Relaxed structures: W3MoS8

Hydrostatic pressure was applied to W3MoS8. The atoms and the lattice relaxed at each pressure.

W3MoS8 (P-6m2), at 2 GPa, relaxed in PBE+D3(BJ) (VASP):
{"group": "P-6m2", "cell": {"a": 3.136, "c": 23.697}, "sites": [["Mo", "1b", 0, 0, 0.5], ["S", "2g", 0, 0, 0.1838], ["S", "2g", 0, 0, 0.3169], ["S", "2h", "1/3", "2/3", 0.0665], ["S", "2h", "1/3", "2/3", 0.434], ["W", "1a", 0, 0, 0], ["W", "2h", "1/3", "2/3", 0.2504]]}

W3MoS8 (P-6m2), at 4 GPa, relaxed in PBE+D3(BJ) (VASP):
{"group": "P-6m2", "cell": {"a": 3.12, "c": 23.334}, "sites": [["Mo", "1b", 0, 0, 0.5], ["S", "2g", 0, 0, 0.1828], ["S", "2g", 0, 0, 0.3181], ["S", "2h", "1/3", "2/3", 0.0676], ["S", "2h", "1/3", "2/3", 0.4329], ["W", "1a", 0, 0, 0], ["W", "2h", "1/3", "2/3", 0.2504]]}

W3MoS8 (P-6m2), at 8 GPa, relaxed in PBE+D3(BJ) (VASP):
{"group": "P-6m2", "cell": {"a": 3.092, "c": 22.834}, "sites": [["Mo", "1b", 0, 0, 0.5], ["S", "2g", 0, 0, 0.1812], ["S", "2g", 0, 0, 0.3197], ["S", "2h", "1/3", "2/3", 0.0692], ["S", "2h", "1/3", "2/3", 0.4314], ["W", "1a", 0, 0, 0], ["W", "2h", "1/3", "2/3", 0.2504]]}
